Hexagonal LaNdCl6 from first principles

LaNdCl6 was modelled from LaCeCl6 (P-6; itself made from CeCl3 by substitution) by replacing Ce by Nd.

The geometry is from PBEsol (VASP, 500 eV cutoff) under symmetry constraints. Values from the machine-learned potential SevenNet-0 follow a separate relaxation.

Computing times, on virtual CPUs of a shared Intel Xeon server
Method | k-points | One run
PBEsol (VASP) | 6×6×9 | 2.7 min on 6 CPUs
SevenNet-0 | n/a | under 1 s on 1 CPU
One run is the wall time to compute the 8-atom cell from scratch, at fixed geometry with those k-points, plus any analysis of its bands, orbitals and charges, which differs between methods.

PBEsol often misses the gap of magnetic compounds like this one. PBEsol: Without U the 4f levels lie too near the Fermi level. The density of states is a broadened average over interpolated bands, and can be 20% or more from the value at the Fermi level itself. The spins were started parallel, and another order may lie lower.

Property | PBEsol | SevenNet-0
Formation energy (eV/atom) | −2.397 | −2.455
Spin moment per atom (μB) | 0.37 | n/a
Volume per atom (Å³) | 25.07 | 26.74
Bulk modulus (GPa) | n/a | 31
Density of states at E_F (states/eV per atom) | 0.93 | n/a

It has no band gap in PBEsol, and the states at the Fermi level are mainly Nd f.

At 0 K, SevenNet-0 finds no imaginary vibration in a supercell of 16 atoms.

data_LaNdCl6
_symmetry_space_group_name_H-M 'P-6'
_symmetry_Int_Tables_number 174
_cell_length_a 7.381
_cell_length_b 7.381
_cell_length_c 4.251
_cell_angle_alpha 90
_cell_angle_beta 90
_cell_angle_gamma 120
loop_
_atom_site_label
_atom_site_fract_x
_atom_site_fract_y
_atom_site_fract_z
Cl1 0.3853 0.3034 0
Cl2 0.0901 0.3921 0.5
La1 0.6667 0.3333 0.5
Nd1 0.3333 0.6667 0